Relaxed structures: PdPtSi

In PdPtSi, every Pt atom was replaced by Co, Ni or Ge. Each began in the structure of PdPtSi, and the atoms and the lattice relaxed within its symmetry.

PdPtSi (P4/nmm), relaxed in r2SCAN (VASP):
{"group": "P4/nmm", "origin": 2, "cell": {"a": 3.95, "c": 5.934}, "sites": [["Pd", "2b", 0.25, 0.75, 0.5], ["Pt", "2a", 0.25, 0.75, 0], ["Si", "2c", 0.25, 0.25, 0.2476]]}

PdPtSi (P4/nmm), relaxed in PBEsol (VASP):
{"group": "P4/nmm", "origin": 2, "cell": {"a": 3.929, "c": 5.91}, "sites": [["Pd", "2b", 0.25, 0.75, 0.5], ["Pt", "2a", 0.25, 0.75, 0], ["Si", "2c", 0.25, 0.25, 0.249]]}

PdPtSi (P4/nmm), relaxed in MS-B86bl (VASP):
{"group": "P4/nmm", "origin": 2, "cell": {"a": 3.933, "c": 5.916}, "sites": [["Pd", "2b", 0.25, 0.75, 0.5], ["Pt", "2a", 0.25, 0.75, 0], ["Si", "2c", 0.25, 0.25, 0.2485]]}

CoPdSi (P4/nmm), relaxed in PBEsol (VASP):
{"group": "P4/nmm", "origin": 2, "cell": {"a": 3.849, "c": 5.406}, "sites": [["Co", "2a", 0.25, 0.75, 0], ["Pd", "2b", 0.25, 0.75, 0.5], ["Si", "2c", 0.25, 0.25, 0.2156]]}

CoPdSi (P4/nmm), relaxed in MS-B86bl (VASP):
{"group": "P4/nmm", "origin": 2, "cell": {"a": 3.861, "c": 5.407}, "sites": [["Co", "2a", 0.25, 0.75, 0], ["Pd", "2b", 0.25, 0.75, 0.5], ["Si", "2c", 0.25, 0.25, 0.2158]]}

NiPdSi (P4/nmm), relaxed in r2SCAN (VASP):
{"group": "P4/nmm", "origin": 2, "cell": {"a": 3.923, "c": 5.362}, "sites": [["Ni", "2a", 0.25, 0.75, 0], ["Pd", "2b", 0.25, 0.75, 0.5], ["Si", "2c", 0.25, 0.25, 0.2218]]}

NiPdSi (P4/nmm), relaxed in PBEsol (VASP):
{"group": "P4/nmm", "origin": 2, "cell": {"a": 3.909, "c": 5.334}, "sites": [["Ni", "2a", 0.25, 0.75, 0], ["Pd", "2b", 0.25, 0.75, 0.5], ["Si", "2c", 0.25, 0.25, 0.2228]]}

NiPdSi (P4/nmm), relaxed in MS-B86bl (VASP):
{"group": "P4/nmm", "origin": 2, "cell": {"a": 3.921, "c": 5.344}, "sites": [["Ni", "2a", 0.25, 0.75, 0], ["Pd", "2b", 0.25, 0.75, 0.5], ["Si", "2c", 0.25, 0.25, 0.2235]]}

PdGeSi (P4/nmm), relaxed in r2SCAN (VASP):
{"group": "P4/nmm", "origin": 2, "cell": {"a": 4.245, "c": 5.578}, "sites": [["Ge", "2a", 0.25, 0.75, 0], ["Pd", "2b", 0.25, 0.75, 0.5], ["Si", "2c", 0.25, 0.25, 0.2702]]}

PdGeSi (P4/nmm), relaxed in PBEsol (VASP):
{"group": "P4/nmm", "origin": 2, "cell": {"a": 4.225, "c": 5.588}, "sites": [["Ge", "2a", 0.25, 0.75, 0], ["Pd", "2b", 0.25, 0.75, 0.5], ["Si", "2c", 0.25, 0.25, 0.2752]]}

PdGeSi (P4/nmm), relaxed in MS-B86bl (VASP):
{"group": "P4/nmm", "origin": 2, "cell": {"a": 4.239, "c": 5.619}, "sites": [["Ge", "2a", 0.25, 0.75, 0], ["Pd", "2b", 0.25, 0.75, 0.5], ["Si", "2c", 0.25, 0.25, 0.2775]]}

CoPdSi (P4/nmm), held on the lattice of PdPtSi, relaxed in r2SCAN (VASP):
{"group": "P4/nmm", "origin": 2, "cell": {"a": 3.95, "c": 5.934}, "sites": [["Co", "2a", 0.25, 0.75, 0], ["Pd", "2b", 0.25, 0.75, 0.5], ["Si", "2c", 0.25, 0.25, 0.2128]]}

CoPdSi (P4/nmm), held on the lattice of PdPtSi, relaxed in PBEsol (VASP):
{"group": "P4/nmm", "origin": 2, "cell": {"a": 3.929, "c": 5.91}, "sites": [["Co", "2a", 0.25, 0.75, 0], ["Pd", "2b", 0.25, 0.75, 0.5], ["Si", "2c", 0.25, 0.25, 0.2161]]}

CoPdSi (P4/nmm), held on the lattice of PdPtSi, relaxed in MS-B86bl (VASP):
{"group": "P4/nmm", "origin": 2, "cell": {"a": 3.933, "c": 5.915}, "sites": [["Co", "2a", 0.25, 0.75, 0], ["Pd", "2b", 0.25, 0.75, 0.5], ["Si", "2c", 0.25, 0.25, 0.217]]}
